Crystal record: CsRbHgO2 (I4mm)

The starting structure is a calculated one from the Open Quantum Materials Database.

How was it computed?
VASP relaxed the cell in HSE06, with PBE PAW potentials (O, Rb_sv, Cs_sv, Hg), a 520 eV cutoff, Gaussian smearing of 0.02 eV, 25% exact exchange screened at 0.2 1/Å, and energies, forces and stresses corrected to twice the k-points along each axis by r2SCAN's change. A copy was also relaxed with r2SCAN (VASP).

Computing times, on virtual CPUs of a shared Intel Xeon server
Method | k-points | One run
HSE06 (VASP) | 4×4×4 | not given
r2SCAN (VASP) | 6×6×6 | not given
LAK (VASP) | 6×6×6 | not given
TASK (GPAW) | 6×6×6 | 5.5 min on 4 CPUs
B3LYP (VASP) | 3×3×3 | not given
One run is the wall time to compute the 5-atom cell from scratch, at fixed geometry with those k-points, plus any analysis of its bands, orbitals and charges, which differs between methods. Semilocal runs correct the energies, forces and stresses of HSE06 (VASP) for a coarse k-mesh, and a single run's time leaves them out.

Spin-orbit coupling is left out of the properties listed below, though the crystal holds Hg. For the thermal conductivity, force constants were fitted to randomly displaced supercells, with k-meshes of their own, for the phonons' Boltzmann equation with three-phonon, four-phonon and isotope scattering. The crystal is perfect, ordered and at its 0 K volume, and conduction and scattering by electrons are left out. With r2SCAN or PBEsol, half of about 90 measured crystals came within a fifth and nine in ten within a factor of 2, not counting the softest and most anharmonic, for which no value is given. Heat that tunnels between modes is added, by Wigner's formula. Where no program gave Born charges under r2SCAN, PBEsol's were used, which in eleven tests changed a value by up to 4%. Where vibrations are sensitive to thermal motion, as here, PBEsol has typically come out a sixth too low. A random alloy can conduct several times less than an ordered one, and tens of times less if its masses differ widely. The HSE06 k-mesh is coarse, which can put its gap about 0.05 eV off.

Where are the atoms?
The crystal is tetragonal (I4mm). Its primitive cell in JSON:
{"lattice_angstrom": [[-4.3378, 0.0, 0.0], [0.0, 4.3378, 0.0], [2.1689, -2.1689, -7.2563]], "species": ["O", "O", "Rb", "Cs", "Hg"], "fractional": [[0.4691, 0.4691, 0.9382], [0.1966, 0.1966, 0.3933], [0.666, 0.666, 0.332], [0.9997, 0.9997, 0.9994], [0.3329, 0.3329, 0.6657]]}

What is known of its stability?
At 0 K, PBEsol in the program Quantum ESPRESSO finds no imaginary vibration at the zone centre.

What does the calculation predict?
Band gap (eV): HSE06 gives 3.51, r2SCAN gives 2.46
Formation energy (eV/atom): HSE06 gives −0.998, r2SCAN gives −1.149
Volume per atom (Å³): HSE06 gives 27.31, r2SCAN gives 26.72
Mean lattice thermal conductivity at 300 K (W/(m K)): r2SCAN gives 1.035

In HSE06 the valence edge is mainly O p; the conduction edge is mainly O p and Hg d.